Relaxed structures: W2Pt2AlCu

Biaxial strain was applied to W2Pt2AlCu in the (001) plane. Positive strain is tensile. Indices refer to the conventional cell of the ordered crystal (P21/m). On the tetragonal axes of the simpler crystal in which Al and Cu aren't told apart, (001) is of the type {001}. The atoms and the rest of the lattice relaxed, so that the only stress is the imposed one.

W2Pt2AlCu (P21/m), relaxed in r2SCAN (VASP) (doubtful):
{"group": "P2_1/m", "cell": {"a": 5.46, "b": 2.747, "c": 11.751, "beta": 90.65}, "sites": [["Al", "2e", 0.3686, 0.25, 0.586], ["Cu", "2e", 0.1392, 0.75, 0.4322], ["Pt", "2e", 0.1192, 0.75, 0.7343], ["Pt", "2e", 0.377, 0.25, 0.2617], ["W", "2e", 0.1227, 0.75, 0.0929], ["W", "2e", 0.3744, 0.25, 0.9038]]}

W2Pt2AlCu (P21/m), relaxed in PBEsol (VASP):
{"group": "P2_1/m", "cell": {"a": 5.439, "b": 2.737, "c": 11.708, "beta": 90.68}, "sites": [["Al", "2e", 0.3644, 0.25, 0.5857], ["Cu", "2e", 0.139, 0.75, 0.4301], ["Pt", "2e", 0.1167, 0.75, 0.7372], ["Pt", "2e", 0.3797, 0.25, 0.2604], ["W", "2e", 0.1266, 0.75, 0.0925], ["W", "2e", 0.3725, 0.25, 0.9046]]}

W2Pt2AlCu (P21/m), -1% biaxial strain in the (001) plane, relaxed in r2SCAN (VASP):
{"group": "P2_1/m", "cell": {"a": 5.408, "b": 2.719, "c": 11.885, "beta": 90.66}, "sites": [["Al", "2e", 0.3665, 0.25, 0.5863], ["Cu", "2e", 0.1396, 0.75, 0.4317], ["Pt", "2e", 0.1176, 0.75, 0.7352], ["Pt", "2e", 0.3785, 0.25, 0.262], ["W", "2e", 0.125, 0.75, 0.0924], ["W", "2e", 0.3735, 0.25, 0.9042]]}

W2Pt2AlCu (P21/m), -1% biaxial strain in the (001) plane, relaxed in PBEsol (VASP):
{"group": "P2_1/m", "cell": {"a": 5.384, "b": 2.71, "c": 11.842, "beta": 90.73}, "sites": [["Al", "2e", 0.3633, 0.25, 0.5859], ["Cu", "2e", 0.139, 0.75, 0.4297], ["Pt", "2e", 0.1161, 0.75, 0.7377], ["Pt", "2e", 0.3801, 0.25, 0.2607], ["W", "2e", 0.1271, 0.75, 0.0921], ["W", "2e", 0.3728, 0.25, 0.9049]]}

W2Pt2AlCu (P21/m), -2% biaxial strain in the (001) plane, relaxed in r2SCAN (VASP):
{"group": "P2_1/m", "cell": {"a": 5.354, "b": 2.692, "c": 12.008, "beta": 90.68}, "sites": [["Al", "2e", 0.3652, 0.25, 0.5865], ["Cu", "2e", 0.1395, 0.75, 0.4314], ["Pt", "2e", 0.1165, 0.75, 0.7357], ["Pt", "2e", 0.3794, 0.25, 0.2622], ["W", "2e", 0.1263, 0.75, 0.092], ["W", "2e", 0.373, 0.25, 0.9045]]}

W2Pt2AlCu (P21/m), -2% biaxial strain in the (001) plane, relaxed in PBEsol (VASP):
{"group": "P2_1/m", "cell": {"a": 5.33, "b": 2.682, "c": 11.963, "beta": 90.75}, "sites": [["Al", "2e", 0.3624, 0.25, 0.5862], ["Cu", "2e", 0.139, 0.75, 0.4296], ["Pt", "2e", 0.1153, 0.75, 0.738], ["Pt", "2e", 0.3808, 0.25, 0.261], ["W", "2e", 0.1278, 0.75, 0.0917], ["W", "2e", 0.3725, 0.25, 0.905]]}

W2Pt2AlCu (P21/m), -3% biaxial strain in the (001) plane, relaxed in r2SCAN (VASP) (doubtful):
{"group": "P2_1/m", "cell": {"a": 5.299, "b": 2.664, "c": 12.137, "beta": 90.74}, "sites": [["Al", "2e", 0.364, 0.25, 0.5868], ["Cu", "2e", 0.1396, 0.75, 0.4309], ["Pt", "2e", 0.1156, 0.75, 0.7361], ["Pt", "2e", 0.3803, 0.25, 0.2623], ["W", "2e", 0.127, 0.75, 0.0917], ["W", "2e", 0.3727, 0.25, 0.9047]]}

W2Pt2AlCu (P21/m), -3% biaxial strain in the (001) plane, relaxed in PBEsol (VASP):
{"group": "P2_1/m", "cell": {"a": 5.276, "b": 2.655, "c": 12.094, "beta": 90.8}, "sites": [["Al", "2e", 0.3615, 0.25, 0.5867], ["Cu", "2e", 0.1395, 0.75, 0.4293], ["Pt", "2e", 0.1146, 0.75, 0.7381], ["Pt", "2e", 0.3814, 0.25, 0.2611], ["W", "2e", 0.1281, 0.75, 0.0914], ["W", "2e", 0.3723, 0.25, 0.9052]]}

W2Pt2AlCu (P21/m), -3% biaxial strain in the (001) plane, other dimensions held, relaxed in r2SCAN (VASP):
{"group": "P2_1/m", "cell": {"a": 5.299, "b": 2.664, "c": 11.747, "beta": 90.86}, "sites": [["Al", "2e", 0.367, 0.25, 0.5834], ["Cu", "2e", 0.1375, 0.75, 0.4327], ["Pt", "2e", 0.1186, 0.75, 0.7325], ["Pt", "2e", 0.3772, 0.25, 0.2652], ["W", "2e", 0.1228, 0.75, 0.0928], ["W", "2e", 0.376, 0.25, 0.9037]]}

W2Pt2AlCu (P21/m), -3% biaxial strain in the (001) plane, other dimensions held, relaxed in PBEsol (VASP):
{"group": "P2_1/m", "cell": {"a": 5.276, "b": 2.655, "c": 11.708, "beta": 90.66}, "sites": [["Al", "2e", 0.3645, 0.25, 0.5832], ["Cu", "2e", 0.1371, 0.75, 0.4312], ["Pt", "2e", 0.1167, 0.75, 0.7347], ["Pt", "2e", 0.3791, 0.25, 0.2642], ["W", "2e", 0.1268, 0.75, 0.0925], ["W", "2e", 0.3733, 0.25, 0.9042]]}
